Relaxed structures: SrCaNiZn

One point defect at a time was put into SrCaNiZn: Zn-on-Ni antisite; Zn vacancy; Ca-on-Zn antisite. The perfect cell has 28 atoms. Its lattice was held, and the atoms relaxed.

SrCaNiZn (R3m), relaxed in PBEsol:
{"group": "R3m", "cell": {"a": 4.17, "c": 22.222}, "sites": [["Ca", "3a", 0, 0, 0.8258], ["Ni", "3a", 0, 0, 0.5739], ["Sr", "3a", 0, 0, 0.9993], ["Zn", "3a", 0, 0, 0.2401]]}

A neutral Zn-on-Ni antisite in SrCaNiZn (R3m), 28-atom cell, relaxed in r2SCAN:
{"group": "R3", "cell": {"a": 11.084, "c": 22.852}, "sites": [["Ca", "3a", 0, 0, 0.54], ["Ca", "9b", 0.0492, 0.8023, 0.2061], ["Ca", "9b", 0.1449, 0.4299, 0.5401], ["Ni", "9b", 0.0458, 0.8093, 0.9554], ["Ni", "9b", 0.1446, 0.43, 0.2884], ["Sr", "3a", 0, 0, 0.7141], ["Sr", "9b", 0.0493, 0.806, 0.3803], ["Sr", "9b", 0.1424, 0.4286, 0.7143], ["Zn", "3a", 0, 0, 0.2856], ["Zn", "3a", 0, 0, 0.9553], ["Zn", "9b", 0.049, 0.8111, 0.6216], ["Zn", "9b", 0.1365, 0.4207, 0.9536]]}

A neutral Zn-on-Ni antisite in SrCaNiZn (R3m), 28-atom cell, relaxed in PBEsol:
{"group": "R3", "cell": {"a": 11.033, "c": 22.222}, "sites": [["Ca", "3a", 0, 0, 0.3173], ["Ca", "9b", 0.0482, 0.2367, 0.9838], ["Ca", "9b", 0.1344, 0.716, 0.3181], ["Ni", "9b", 0.0489, 0.2375, 0.2354], ["Ni", "9b", 0.1423, 0.7123, 0.5683], ["Sr", "3a", 0, 0, 0.1426], ["Sr", "9b", 0.0465, 0.2379, 0.8093], ["Sr", "9b", 0.1391, 0.7161, 0.1433], ["Zn", "3a", 0, 0, 0.5724], ["Zn", "3a", 0, 0, 0.9017], ["Zn", "9b", 0.0492, 0.2451, 0.5704], ["Zn", "9b", 0.1454, 0.7165, 0.902]]}

A neutral Zn vacancy in SrCaNiZn (R3m), 28-atom cell, relaxed in r2SCAN:
{"group": "R3", "cell": {"a": 11.084, "c": 22.852}, "sites": [["Ca", "3a", 0, 0, 0.6827], ["Ca", "9b", 0.0467, 0.8093, 0.3497], ["Ca", "9b", 0.152, 0.44, 0.6871], ["Ni", "3a", 0, 0, 0.4312], ["Ni", "9b", 0.0502, 0.7992, 0.0984], ["Ni", "9b", 0.1409, 0.4293, 0.4306], ["Sr", "3a", 0, 0, 0.8562], ["Sr", "9b", 0.0488, 0.8093, 0.5226], ["Sr", "9b", 0.148, 0.4341, 0.8534], ["Zn", "9b", 0.0456, 0.8103, 0.7634], ["Zn", "9b", 0.1424, 0.4302, 0.0972]]}

A neutral Zn vacancy in SrCaNiZn (R3m), 28-atom cell, relaxed in PBEsol:
{"group": "R3", "cell": {"a": 11.033, "c": 22.222}, "sites": [["Ca", "3a", 0, 0, 0.7462], ["Ca", "9b", 0.0449, 0.2256, 0.4087], ["Ca", "9b", 0.1424, 0.713, 0.7456], ["Ni", "3a", 0, 0, 0.9971], ["Ni", "9b", 0.0454, 0.2375, 0.6649], ["Ni", "9b", 0.1357, 0.716, 0.9965], ["Sr", "3a", 0, 0, 0.5727], ["Sr", "9b", 0.0472, 0.2323, 0.2412], ["Sr", "9b", 0.1423, 0.7152, 0.5725], ["Zn", "9b", 0.0462, 0.2372, 0.998], ["Zn", "9b", 0.1433, 0.7129, 0.3321]]}

A neutral Ca-on-Zn antisite in SrCaNiZn (R3m), 28-atom cell, relaxed in r2SCAN:
{"group": "R3", "cell": {"a": 11.084, "c": 22.852}, "sites": [["Ca", "3a", 0, 0, 0.0702], ["Ca", "3a", 0, 0, 0.6867], ["Ca", "9b", 0.0368, 0.8004, 0.3503], ["Ca", "9b", 0.1009, 0.3774, 0.6759], ["Ni", "3a", 0, 0, 0.4316], ["Ni", "9b", 0.0563, 0.7983, 0.1002], ["Ni", "9b", 0.1494, 0.4312, 0.4341], ["Sr", "3a", 0, 0, 0.8634], ["Sr", "9b", 0.0404, 0.8076, 0.5249], ["Sr", "9b", 0.1415, 0.4288, 0.8564], ["Zn", "9b", 0.0519, 0.8124, 0.7672], ["Zn", "9b", 0.1383, 0.4342, 0.0984]]}

A neutral Ca-on-Zn antisite in SrCaNiZn (R3m), 28-atom cell, relaxed in PBEsol:
{"group": "R3", "cell": {"a": 11.033, "c": 22.222}, "sites": [["Ca", "3a", 0, 0, 0.3614], ["Ca", "3a", 0, 0, 0.7417], ["Ca", "9b", 0.0423, 0.4324, 0.0862], ["Ca", "9b", 0.1344, 0.7041, 0.7448], ["Ni", "3a", 0, 0, 0.9964], ["Ni", "9b", 0.0512, 0.2356, 0.6604], ["Ni", "9b", 0.1336, 0.7221, 0.9955], ["Sr", "3a", 0, 0, 0.5649], ["Sr", "9b", 0.0455, 0.2359, 0.2393], ["Sr", "9b", 0.1405, 0.7068, 0.57], ["Zn", "9b", 0.0382, 0.2328, 0.9964], ["Zn", "9b", 0.1455, 0.7184, 0.3278]]}
